Tetragonal Li2FeHfF8 from first principles

The starting structure is that of Li2CaHfF8 (I-4), with Ca replaced by Fe.

VASP relaxed the atoms and the lattice in PBE+U, with PBE PAW potentials (Li_sv, F, Fe_pv, Hf_pv), a 520 eV cutoff, Gaussian smearing of 0.05 eV, U = 5.3 eV on Fe d and 6×6×6 k-points along the computed cell's own vectors. r2SCAN was run once at that geometry, with no U, from the same starting spins. The spins are collinear and spin–orbit coupling is left out, so no moment has an orbital part. An atom's moment is the part within a sphere round it, so the atoms' moments needn't add up to the cell's. In a test, such moments on V to Ni lay typically 0.2 to 0.4 μB from measured ordered moments. In a test, a search of spin orders like the one below ended with antiparallel spins for three in four known antiferromagnets, and with parallel ones for seven in eight ferromagnets.

Computing times, on virtual CPUs of a shared Intel Xeon server
Method | k-points | Work | Runs | Total CPU time
PBE+U (VASP) | 6×6×6 | 1 cell of 12 atoms, relaxed | 8 | 3.1 h
r2SCAN (VASP) | 6×6×6 | 1 cell of 12 atoms, fixed geometry | 1 | 54 min
A total includes any relaxation, mostly from another method's geometry, and further runs for band edges, spin states, other properties or references, whose cells and meshes can differ.

The PBE+U formation energy is against the pure elements, each relaxed by the same method but with no U on Fe. It includes the fitted corrections of Wang et al. (2021) that the Materials Project uses: −0.462 eV for each F and −2.256 eV for each Fe. In a test on known compounds, such values lay typically 0.05 eV per atom from measured enthalpies, and over 0.18 in one case of ten. It doesn't show whether the crystal is stable against other compounds.

The crystal is tetragonal (I-4). Its 12-atom cell in fractional coordinates:
a, b, c = 6.257, 6.257, 6.257 Å; α, β, γ = 132.23°, 132.23°, 69.87°
Li 0.75 0.25 0.5
Li 0 0 0
F 0.4916 0.4612 0.6037
F 0.2499 0.796 0.8724
F 0.5388 0.1424 0.0303
F 0.1121 0.5084 0.9697
F 0.8576 0.8879 0.3963
F 0.204 0.0764 0.4538
F 0.9236 0.3774 0.1276
F 0.6226 0.7501 0.5462
Fe 0.5 0.5 0
Hf 0.25 0.75 0.5

Spin moments in μB, in the same order of atoms:
PBE+U: 0.00 0.00 0.01 0.01 0.01 0.01 0.01 0.01 0.01 0.01 3.80 0.01
r2SCAN: 0.00 0.00 0.02 0.02 0.02 0.02 0.02 0.02 0.02 0.02 3.74 0.01

Property | Method and value
Net spin moment of the 12-atom cell | PBE+U gives 4.00 μB, r2SCAN gives 4.00 μB
Formation energy | PBE+U gives −3.468 eV/atom
Volume | PBE+U gives 10.97 Å³ per atom

In PBE+U the state given has parallel spins, and a gap at the computed k-points. Its spins started with sizes of 5 μB on Fe. The crystal was first relaxed from a start with parallel spins, and two other patterns of signs were then tried at that geometry. The first state is the one given. The nearest other had antiparallel spins that cancel, and lay within 1 meV per atom of Fe of it, above or below. So small a difference leaves the true order open. The relaxation kept the symmetry of the atoms and their starting spins. Any distortions of under 0.02 Å were then averaged out.